Tetragonal CsRbSn2I6 from first principles

CsRbSn2I6 was built from CsRbPb2Cl6 (P4/mmm; itself made from CsPbCl3 by substitution) by replacing Cl by I, then replacing Pb by Sn.

Method
We optimised the atoms and lattice with plane-wave PBEsol in GPAW, keeping the symmetry. We then ran the hybrid HSE06@PBE (GPAW) on the result. For comparison we relaxed it with the machine-learned potential PET-OMat-S+D3(BJ).

Computing times, on virtual CPUs of a shared server
Method | k-points | One run
PBEsol (GPAW) | 4×4×2 | 2.2 min on 2 CPUs
mBJ (VASP) | 4×4×2 | not given
HSE06@PBE (GPAW) | 3×3×1 | 53 s on 4 CPUs
PET-OMat-S+D3(BJ) | n/a | under 1 s on 1 CPU
One run is the wall time to compute the 10-atom cell from scratch, at fixed geometry with those k-points, plus any analysis of its bands, orbitals and charges, which differs between methods.

A machine-learned potential finds that this structure, once disturbed, distorts and gains at least 27 meV per atom. Spin-orbit coupling is left out of the properties listed below, though the crystal holds I. The formation energy's elemental references include the I2 molecule.

Properties
Method | Band gap (eV) | Formation energy (eV/atom) | Volume per atom (Å³) | Bulk modulus (GPa)
PBEsol | 0.11 | −1.088 | 46.57 | n/a
HSE06@PBE | 0.42 | n/a | n/a | n/a
PET-OMat-S+D3(BJ) | n/a | −1.192 | 47.39 | 18

The PBEsol gap is so narrow that the bands may be crossed or inverted.

Stability
At 0 K, PBEsol finds a vibration that is very soft or unstable.

Structure
The crystal is tetragonal (P4/mmm). Its primitive cell in JSON:
{"lattice_angstrom": [[6.1522, 0.0, 0.0], [0.0, 6.1522, 0.0], [0.0, 0.0, 12.3041]], "species": ["I", "I", "I", "I", "I", "I", "Rb", "Cs", "Sn", "Sn"], "fractional": [[0.0, 0.5, 0.2471], [0.5, 0.0, 0.2471], [0.5, 0.5, 0.0], [0.0, 0.5, 0.7529], [0.5, 0.0, 0.7529], [0.5, 0.5, 0.5], [0.0, 0.0, 0.0], [0.0, 0.0, 0.5], [0.5, 0.5, 0.2496], [0.5, 0.5, 0.7504]]}